Relaxed structures: AsSbSTe2

Biaxial strain was applied to a sheet of AsSbSTe2 in its plane. Positive strain is tensile. Only the atoms relaxed in the strained cells.

A sheet of AsSbSTe2, relaxed in PBE (Quantum ESPRESSO):
5
Lattice="4.0573 0 0 -2.0287 3.5138 0 0 0 19.585" pbc="T T F"
Te 2.029 1.171 6.461
Sb 0 2.343 8.278
S 0 0 9.991
As 2.029 1.171 11.547
Te 0 2.343 13.131

A sheet of AsSbSTe2, -2% biaxial strain in its plane, relaxed in PBE (Quantum ESPRESSO):
5
Lattice="3.978 0 0 -1.989 3.445 0 0 0 19.585" pbc="T T F"
Te 1.989 1.148 6.397
Sb 0 2.297 8.246
S 0 0 9.997
As 1.989 1.148 11.577
Te 0 2.297 13.191

A sheet of AsSbSTe2, -1% biaxial strain in its plane, relaxed in PBE (Quantum ESPRESSO):
5
Lattice="4.0186 0 0 -2.0093 3.4802 0 0 0 19.585" pbc="T T F"
Te 2.009 1.16 6.429
Sb 0 2.32 8.262
S 0 0 9.994
As 2.009 1.16 11.561
Te 0 2.32 13.161

A sheet of AsSbSTe2, +1% biaxial strain in its plane, relaxed in PBE (Quantum ESPRESSO):
5
Lattice="4.0997 0 0 -2.0499 3.5505 0 0 0 19.585" pbc="T T F"
Te 2.05 1.183 6.494
Sb 0 2.367 8.296
S 0 0 9.989
As 2.05 1.183 11.53
Te 0 2.367 13.099

A sheet of AsSbSTe2, +2% biaxial strain in its plane, relaxed in PBE (Quantum ESPRESSO):
5
Lattice="4.1403 0 0 -2.0702 3.5856 0 0 0 19.585" pbc="T T F"
Te 2.07 1.195 6.524
Sb 0 2.39 8.311
S 0 0 9.987
As 2.07 1.195 11.516
Te 0 2.39 13.069
